Relaxed structures: Li2Cr3TeO8

Biaxial strain was applied to Li2Cr3TeO8 in the (10-10) plane. Positive strain is tensile. Indices refer to the conventional cell of the ordered crystal (R-3m). The atoms and the rest of the lattice relaxed, so that the only stress is the imposed one.

Li2Cr3TeO8 (R-3m), +0.75% biaxial strain in the (10-10) plane, spin-polarized, relaxed in PBEsol (VASP):
{"group": "C2/m", "cell": {"a": 10.117, "b": 5.916, "c": 6.114, "beta": 123.63}, "sites": [["Cr", "2b", 0, 0.5, 0], ["Cr", "4e", 0.25, 0.25, 0], ["Li", "4i", 0.1256, 0, 0.3791], ["O", "4i", 0.2346, 0.5, 0.201], ["O", "4i", 0.2471, 0.5, 0.78], ["O", "8j", 0.0154, 0.2714, 0.7777], ["Te", "2d", 0, 0.5, 0.5]]}

Li2Cr3TeO8 (R-3m), +1.5% biaxial strain in the (10-10) plane, spin-polarized, relaxed in PBEsol (VASP):
{"group": "C2/m", "cell": {"a": 10.065, "b": 5.96, "c": 6.143, "beta": 123.4}, "sites": [["Cr", "2b", 0, 0.5, 0], ["Cr", "4e", 0.25, 0.25, 0], ["Li", "4i", 0.1239, 0, 0.3765], ["O", "4i", 0.2349, 0.5, 0.1992], ["O", "4i", 0.248, 0.5, 0.7819], ["O", "8j", 0.0149, 0.273, 0.7774], ["Te", "2d", 0, 0.5, 0.5]]}

Li2Cr3TeO8 (R-3m), +2.25% biaxial strain in the (10-10) plane, spin-polarized, relaxed in PBEsol (VASP):
{"group": "C2/m", "cell": {"a": 10.014, "b": 6.004, "c": 6.173, "beta": 123.18}, "sites": [["Cr", "2b", 0, 0.5, 0], ["Cr", "4e", 0.25, 0.25, 0], ["Li", "4i", 0.1218, 0, 0.3729], ["O", "4i", 0.2352, 0.5, 0.1973], ["O", "4i", 0.2488, 0.5, 0.7838], ["O", "8j", 0.0144, 0.2747, 0.7773], ["Te", "2d", 0, 0.5, 0.5]]}

Li2Cr3TeO8 (R-3m), +2.25% biaxial strain in the (10-10) plane, other dimensions held, spin-polarized, relaxed in PBEsol (VASP):
{"group": "C2/m", "cell": {"a": 10.17, "b": 6.004, "c": 6.179, "beta": 123.27}, "sites": [["Cr", "2b", 0, 0.5, 0], ["Cr", "4e", 0.25, 0.25, 0], ["Li", "4i", 0.122, 0, 0.3702], ["O", "4i", 0.233, 0.5, 0.1956], ["O", "4i", 0.2465, 0.5, 0.7817], ["O", "8j", 0.0165, 0.2742, 0.7791], ["Te", "2d", 0, 0.5, 0.5]]}
